Relaxed structures: Ni3TeO6

In Ni3TeO6, every Ni atom was replaced by Co or Pt. Each began in the structure of Ni3TeO6, and the atoms and the lattice relaxed within its symmetry.

Pt3TeO6 (R3), held on the lattice of Ni3TeO6, relaxed in PBEsol:
{"group": "R3", "cell": {"a": 5.088, "c": 13.668}, "sites": [["O", "9b", 0.0122, 0.4025, 0.0435], ["O", "9b", 0.0709, 0.7258, 0.56], ["Pt", "3a", 0, 0, 0.0512], ["Pt", "3a", 0, 0, 0.4708], ["Pt", "3a", 0, 0, 0.796], ["Te", "3a", 0, 0, 0.2399]]}
